Relaxed structures: BeAlB

The outermost plane of Al on both faces of a (110) film of BeAlB was replaced by Mg, Zn or Tl. The film has 15 atoms in its cell. They relaxed, at the in-plane lattice that an earlier step gave it.

A (110) film of BeAlB, about 9 Å thick, relaxed in PBEsol (VASP):
15
Lattice="4.9417 0 0 0 3.4943 0 0 0 19.9925" pbc="T T F"
Al 2.513 1.747 6.421
B 3.744 0 6.517
Be 4.794 1.747 6.594
Al 0.024 0 8.24
Be 2.5 0 8.233
B 1.257 1.747 8.209
B 3.721 0 9.996
Al 2.471 1.747 9.996
Be 4.915 1.747 9.996
Al 0.024 0 11.752
Be 2.5 0 11.759
B 1.257 1.747 11.784
Be 4.794 1.747 13.398
B 3.744 0 13.475
Al 2.513 1.747 13.571

A (110) film of BeAlB, about 9 Å thick, with Mg for the outermost Al, relaxed in PBEsol (VASP):
15
Lattice="4.9417 0 0 0 3.4943 0 0 0 20.1483" pbc="T T F"
Mg 2.356 1.747 6.196
B 3.832 0 6.633
Be 4.674 1.747 6.829
Al 0.096 0 8.346
Be 2.546 0 8.259
B 1.287 1.747 8.316
B 3.753 0 10.074
Al 2.502 1.747 10.074
Be 4.934 1.747 10.074
Al 0.096 0 11.802
B 1.287 1.747 11.832
Be 2.546 0 11.889
Be 4.674 1.747 13.319
B 3.832 0 13.515
Mg 2.356 1.747 13.952

A (110) film of BeAlB, about 9 Å thick, with Zn for the outermost Al, relaxed in PBEsol (VASP):
15
Lattice="4.9417 0 0 0 3.4943 0 0 0 20.1483" pbc="T T F"
B 3.765 0 6.636
Zn 2.558 1.747 6.582
Be 4.778 1.747 6.692
Al 0.032 0 8.335
Be 2.485 0 8.271
B 1.246 1.747 8.294
B 3.708 0 10.074
Al 2.451 1.747 10.074
Be 4.883 1.747 10.074
Al 0.032 0 11.813
Be 2.485 0 11.877
B 1.246 1.747 11.854
B 3.765 0 13.512
Be 4.778 1.747 13.456
Zn 2.558 1.747 13.567

A (110) film of BeAlB, about 9 Å thick, with Tl for the outermost Al, relaxed in PBEsol (VASP):
15
Lattice="4.9417 0 0 0 3.4943 0 0 0 20.1483" pbc="T T F"
Tl 2.266 1.747 5.801
B 3.837 0 6.622
Be 4.769 1.747 6.675
Al 0.089 0 8.334
Be 2.53 0 8.251
B 1.288 1.747 8.329
B 3.757 0 10.074
Be 0.008 1.747 10.074
Al 2.503 1.747 10.074
Al 0.089 0 11.814
B 1.288 1.747 11.819
Be 2.53 0 11.898
B 3.837 0 13.526
Be 4.769 1.747 13.474
Tl 2.266 1.747 14.347
